Ag2SrCaMg2Si2N6 (C2)

Ag2SrCaMg2Si2N6 was built from LiCaMgSiN3 (C2/m) by replacing 50% of the Ca by Sr in an ordered pattern, then replacing Li by Ag.

Structure relaxed by HSE06 in the program VASP. Also run on that structure: r2SCAN+rVV10 (VASP). Relaxed separately: r2SCAN (VASP) and the machine-learned potential MACE-MPA-0+D3(BJ).

Computing times, on virtual CPUs of a shared Intel Xeon server
Method | k-points | One run
HSE06 (VASP) | 3×3×3 | 6.5 min on 16 CPUs
r2SCAN (VASP) | 6×6×5 | 3.8 min on 8 CPUs
r2SCAN+rVV10 (VASP) | 6×6×5 | 8.8 min on 4 CPUs
HLE17 (VASP) | 6×6×5 | 60 min on 2 CPUs
DD-r2SCANH (VASP) | 3×3×3 | 4.5 min on 16 CPUs
MACE-MPA-0+D3(BJ) | n/a | under 1 s on 1 CPU
One run is the wall time to compute the 14-atom cell from scratch, at fixed geometry with those k-points, plus any analysis of its bands, orbitals and charges, which differs between methods. One run of DD-r2SCANH (VASP) leaves out the run for its permittivity. Semilocal runs correct the energies, forces and stresses of HSE06 (VASP) for a coarse k-mesh, and a single run's time leaves them out.

The HSE06 k-mesh is coarse, which can put its gap about 0.05 eV off.

Monoclinic, C2 (No. 5), with a = 5.766 Å, b = 9.823 Å, c = 6.398 Å, β = 99.3°
Ag 4c (0.305, 0.500, 0.608)
N 4c (0.317, 0.991, 0.088), 4c (0.232, 0.351, 0.307), 4c (0.278, 0.152, 0.702)
Mg 2b (0, 0.259, 1/2), 2b (0, 0.741, 1/2)
Si 4c (0.127, 0.499, 0.179)
Sr 2a (0, 0.194, 0)
Ca 2a (0, 0.821, 0)

Sr has 6 N at 2.68 to 2.71 Å; Ca has 6 N at 2.47 to 2.70 Å; Mg has 4 N at 2.11 to 2.16 Å.

Band gap (eV): HSE06 gives 2.44, r2SCAN gives 1.69, r2SCAN+rVV10 gives 1.69
Formation energy (eV/atom): HSE06 gives −0.737, r2SCAN gives −0.863, MACE-MPA-0+D3(BJ) gives −0.842
Volume per atom (Å³): HSE06 gives 12.77, r2SCAN gives 12.79, MACE-MPA-0+D3(BJ) gives 12.64
Bulk modulus (GPa): MACE-MPA-0+D3(BJ) gives 121
Harmonic-mean electron mass (m_e): HSE06 gives 0.368, r2SCAN gives 0.374
Harmonic-mean hole mass (m_e): HSE06 gives 1.33, r2SCAN gives 1.51

In HSE06 the gap is indirect.

At 0 K, MACE-MPA-0+D3(BJ) finds no imaginary vibration at the zone centre.